Relaxed structures: Sn2TiGeSe8

In Sn2TiGeSe8, one Sn atom in 4 was replaced by Ga or In. All runs used one cell of 24 atoms, in which the atoms and the lattice relaxed.

Sn2TiGeSe8 (P-4), relaxed in PBE (VASP):
{"group": "P-4", "cell": {"a": 6.133, "c": 10.254}, "sites": [["Ge", "1d", 0.5, 0.5, 0.5], ["Se", "4h", 0.2375, 0.7583, 0.8802], ["Se", "4h", 0.2555, 0.2672, 0.6174], ["Sn", "2g", 0, 0.5, 0.2531], ["Ti", "1a", 0, 0, 0]]}

Ga substituting for Sn in Sn2TiGeSe8 (P-4), 1 in 4, spin-polarized, relaxed in PBE (VASP):
24
Lattice="-6.0366 -5.9858 0 6.0688 -6.0185 0 -0.0161 6.0021 10.2321" pbc="T T T"
Ga 0 0 0.012
Se -1.592 -7.526 1.282
Se -4.525 -4.574 1.31
Se 1.625 -4.478 1.282
Se -1.512 -1.412 1.31
Ti -3.052 -6.006 2.505
Ti 3.085 -5.998 2.505
Se 4.574 -4.551 3.744
Se 1.495 -1.467 3.744
Se 1.572 -7.374 3.801
Se -1.539 -4.63 3.801
Sn -3.018 -2.993 5.132
Sn 3.034 -3.009 5.132
Se 1.449 -4.56 6.489
Se -1.347 -1.538 6.473
Se 4.62 -1.458 6.489
Se 1.347 1.538 6.473
Ge 0.006 -3.079 7.718
Ge -0.006 3.079 7.718
Se -1.444 -4.525 8.943
Se 1.523 -1.637 8.891
Se -4.592 -1.461 8.943
Se -1.523 1.637 8.891
Sn 0 0 10.196

In substituting for Sn in Sn2TiGeSe8 (P-4), 1 in 4, spin-polarized, relaxed in PBE (VASP):
24
Lattice="-6.0498 -6.0611 0 6.0436 -6.0549 0 0.0031 6.058 10.3337" pbc="T T T"
Se -1.604 -7.552 1.317
Se 1.597 -4.564 1.317
Se -4.434 -4.548 1.407
Se -1.616 -1.513 1.407
Ti 3.021 -6.075 2.585
Ti -3.027 -6.041 2.585
Se 4.525 -4.602 3.794
Se 1.519 -1.453 3.794
Se 1.499 -7.441 3.888
Se -1.505 -4.675 3.888
Sn -3.025 -3.031 5.165
Sn 3.022 -3.027 5.184
Se 1.404 -4.538 6.549
Se -1.377 -1.51 6.469
Se 4.64 -1.517 6.549
Se 1.377 1.51 6.469
Ge -0.032 -3.031 7.753
Ge 0.032 3.031 7.753
Se 1.503 -1.622 8.946
Se -1.503 1.622 8.946
Se -1.538 -4.388 8.982
Se -4.512 -1.673 8.982
In -0.003 -6.058 10.316
Sn 0 0 10.294
